Relaxed structures: Pd5SnSe

One point defect at a time was put into Pd5SnSe: Se-on-Pd antisite (12-fold site); Pd vacancy (11-fold site); Sn-on-Pd antisite (11-fold site). The perfect cell has 28 atoms. Its lattice was held, and the atoms relaxed.

Pd5SnSe (P4/mmm), relaxed in r2SCAN+rVV10:
{"group": "P4/mmm", "cell": {"a": 4.086, "c": 6.898}, "sites": [["Pd", "1a", 0, 0, 0], ["Pd", "4i", 0, 0.5, 0.2766], ["Se", "1b", 0, 0, 0.5], ["Sn", "1c", 0.5, 0.5, 0]]}

A neutral Se-on-Pd antisite (12-fold site) in Pd5SnSe (P4/mmm), 28-atom cell, relaxed in r2SCAN:
{"group": "I4/mmm", "cell": {"a": 8.207, "c": 13.876}, "sites": [["Pd", "2b", 0, 0, 0.5], ["Pd", "4c", 0, 0.5, 0], ["Pd", "16n", 0, 0.2467, 0.3588], ["Pd", "16n", 0, 0.2547, 0.1342], ["Se", "2a", 0, 0, 0], ["Se", "4d", 0, 0.5, 0.25], ["Se", "4e", 0, 0, 0.2448], ["Sn", "8h", 0.2397, 0.2397, 0.5]]}

A neutral Se-on-Pd antisite (12-fold site) in Pd5SnSe (P4/mmm), 28-atom cell, relaxed in PBEsol:
{"group": "I4/mmm", "cell": {"a": 8.1, "c": 13.869}, "sites": [["Pd", "2b", 0, 0, 0.5], ["Pd", "4c", 0, 0.5, 0], ["Pd", "16n", 0, 0.2468, 0.3572], ["Pd", "16n", 0, 0.2546, 0.1355], ["Se", "2a", 0, 0, 0], ["Se", "4d", 0, 0.5, 0.25], ["Se", "4e", 0, 0, 0.2438], ["Sn", "8h", 0.2401, 0.2401, 0.5]]}

A neutral Se-on-Pd antisite (12-fold site) in Pd5SnSe (P4/mmm), 28-atom cell, relaxed in r2SCAN+rVV10:
{"group": "I4/mmm", "cell": {"a": 8.172, "c": 13.796}, "sites": [["Pd", "2b", 0, 0, 0.5], ["Pd", "4c", 0, 0.5, 0], ["Pd", "16n", 0, 0.2467, 0.3585], ["Pd", "16n", 0, 0.2547, 0.1347], ["Se", "2a", 0, 0, 0], ["Se", "4d", 0, 0.5, 0.25], ["Se", "4e", 0, 0, 0.2447], ["Sn", "8h", 0.2399, 0.2399, 0.5]]}

A neutral Pd vacancy (11-fold site) in Pd5SnSe (P4/mmm), 28-atom cell, relaxed in r2SCAN:
27
Lattice="0 8.2068 0 -8.2068 0 0 4.1034 4.1034 6.9381" pbc="T T T"
Pd 0 0.027 0.023
Pd -4.103 0.102 0.001
Sn -6.163 2.052 0.01
Sn -2.044 2.052 0.01
Pd -4.103 4.001 0.001
Pd 0 4.077 0.023
Sn -6.198 6.155 0.008
Sn -2.009 6.155 0.008
Pd -4.103 6.155 1.814
Pd -6.163 4.083 1.905
Pd -2.044 4.083 1.905
Pd 0 6.155 1.939
Pd -6.163 8.227 1.905
Pd -2.044 8.227 1.905
Pd -4.103 2.052 2
Se 0 4.028 3.434
Se 0 8.282 3.434
Se -4.103 4.144 3.46
Se -4.103 8.166 3.46
Pd 0 6.155 4.896
Pd -2.044 4.092 5.027
Pd 2.044 4.092 5.027
Pd -2.044 8.218 5.027
Pd 2.044 8.218 5.027
Pd -4.103 10.259 4.979
Pd -4.103 6.155 5.067
Pd 0 10.259 5.151

A neutral Pd vacancy (11-fold site) in Pd5SnSe (P4/mmm), 28-atom cell, relaxed in PBEsol:
27
Lattice="0 8.0998 0 -8.0998 0 0 4.0499 4.0499 6.9347" pbc="T T T"
Pd -4.05 0.117 0
Sn -6.098 2.025 0.038
Sn -2.002 2.025 0.038
Pd -4.05 3.933 0
Pd 0 4.048 0.015
Pd 0 8.101 0.015
Pd -4.05 6.075 1.808
Pd -6.083 4.05 1.929
Pd -2.017 4.05 1.929
Pd -6.083 8.1 1.929
Pd -2.017 8.1 1.929
Pd -4.05 2.025 2.028
Pd 0 6.075 1.98
Se 0 3.953 3.433
Se 0 8.196 3.433
Se -4.05 4.105 3.456
Se -4.05 8.045 3.456
Pd 0 6.075 4.868
Pd -4.05 10.125 4.936
Pd -2.016 4.05 4.996
Pd 2.016 4.05 4.996
Pd -2.016 8.1 4.996
Pd 2.016 8.1 4.996
Pd -4.05 6.075 5.067
Pd 0 10.125 5.147
Sn -2.072 10.125 6.933
Sn 2.072 10.125 6.933

A neutral Pd vacancy (11-fold site) in Pd5SnSe (P4/mmm), 28-atom cell, relaxed in r2SCAN+rVV10:
27
Lattice="0 8.1716 0 -8.1716 0 0 4.0858 4.0858 6.8981" pbc="T T T"
Pd 0 0.033 0.024
Pd -4.086 0.097 0.002
Sn -6.139 2.043 0.013
Sn -2.032 2.043 0.013
Pd -4.086 3.989 0.002
Pd 0 4.053 0.024
Sn -6.169 6.129 0.009
Sn -2.002 6.129 0.009
Pd -4.086 6.129 1.821
Pd -6.135 4.068 1.9
Pd -2.037 4.068 1.9
Pd 0 6.129 1.933
Pd -6.135 8.19 1.9
Pd -2.037 8.19 1.9
Pd -4.086 2.043 1.991
Se 0 3.993 3.404
Se -4.086 4.123 3.444
Se -4.086 8.134 3.444
Se 0 8.264 3.404
Pd 0 6.129 4.861
Pd -2.033 4.078 4.992
Pd 2.033 4.078 4.992
Pd -4.086 6.129 5.023
Pd -2.033 8.18 4.992
Pd 2.033 8.18 4.992
Pd -4.086 10.214 4.952
Pd 0 10.215 5.116

A neutral Sn-on-Pd antisite (11-fold site) in Pd5SnSe (P4/mmm), 28-atom cell, relaxed in r2SCAN:
28
Lattice="0 8.2068 0 -8.2068 0 0 4.1034 4.1034 6.9381" pbc="T T T"
Pd 0 0.195 0.007
Pd 0 3.909 0.007
Pd -4.103 4.287 0.009
Sn -6.069 6.155 0.011
Sn -2.137 6.155 0.011
Pd -4.103 8.023 0.009
Pd 0 6.155 1.587
Pd -4.103 2.052 1.681
Pd -6.169 4.026 1.912
Pd -2.038 4.026 1.912
Pd -6.169 8.284 1.912
Pd -2.038 8.284 1.912
Pd -4.103 6.155 2.047
Sn 0 2.052 2.142
Se -4.103 4.012 3.438
Se -4.103 8.298 3.438
Se 0 4.469 3.595
Se 0 7.842 3.595
Pd 0 10.259 4.819
Pd -4.103 6.155 4.868
Pd -2.075 4.033 5.014
Pd 2.075 4.033 5.014
Pd -2.075 8.277 5.014
Pd 2.075 8.277 5.014
Pd -4.103 10.259 5.269
Pd 0 6.155 5.364
Sn -2.093 6.155 6.83
Sn 2.093 6.155 6.83

A neutral Sn-on-Pd antisite (11-fold site) in Pd5SnSe (P4/mmm), 28-atom cell, relaxed in PBEsol:
28
Lattice="0 8.0998 0 -8.0998 0 0 4.0499 4.0499 6.9347" pbc="T T T"
Pd -4.05 4.213 0.023
Pd -4.05 7.937 0.023
Pd 0 6.075 1.578
Pd -4.05 2.025 1.72
Pd -6.09 4.003 1.937
Pd -2.01 4.003 1.937
Pd -6.09 8.146 1.937
Pd -2.01 8.146 1.937
Pd -4.05 6.075 2.062
Sn 0 2.025 2.162
Se -4.05 3.951 3.445
Se -4.05 8.199 3.445
Se 0 4.445 3.572
Se 0 7.705 3.572
Pd 0 10.125 4.834
Pd -4.05 6.075 4.85
Pd -2.037 3.989 4.979
Pd 2.037 3.989 4.979
Pd -2.037 8.16 4.979
Pd 2.037 8.16 4.979
Pd -4.05 10.125 5.236
Pd 0 6.075 5.356
Sn -2.059 6.075 6.848
Sn 2.059 6.075 6.848
Pd -4.05 4.243 6.931
Pd -4.05 7.907 6.931
Sn -1.94 10.125 6.927
Sn 1.94 10.125 6.927

A neutral Sn-on-Pd antisite (11-fold site) in Pd5SnSe (P4/mmm), 28-atom cell, relaxed in r2SCAN+rVV10:
28
Lattice="0 8.1716 0 -8.1716 0 0 4.0858 4.0858 6.8981" pbc="T T T"
Pd 0 0.186 0.001
Pd 0 3.9 0.001
Pd -4.086 4.26 0.014
Sn -6.044 6.129 0.006
Sn -2.127 6.129 0.006
Pd -4.086 7.997 0.014
Pd 0 6.129 1.578
Pd -4.086 2.043 1.693
Pd -6.144 4.015 1.907
Pd -2.028 4.015 1.907
Pd -6.144 8.242 1.907
Pd -2.028 8.242 1.907
Pd -4.086 6.129 2.036
Sn 0 2.043 2.132
Se -4.086 3.996 3.42
Se -4.086 8.261 3.42
Se 0 4.454 3.568
Se 0 7.803 3.568
Pd -4.086 6.129 4.841
Pd 0 10.215 4.797
Pd -2.063 4.018 4.978
Pd 2.063 4.018 4.978
Pd -2.063 8.239 4.978
Pd 2.063 8.239 4.978
Pd -4.086 10.214 5.212
Pd 0 6.129 5.334
Sn -2.084 6.129 6.799
Sn 2.084 6.129 6.799
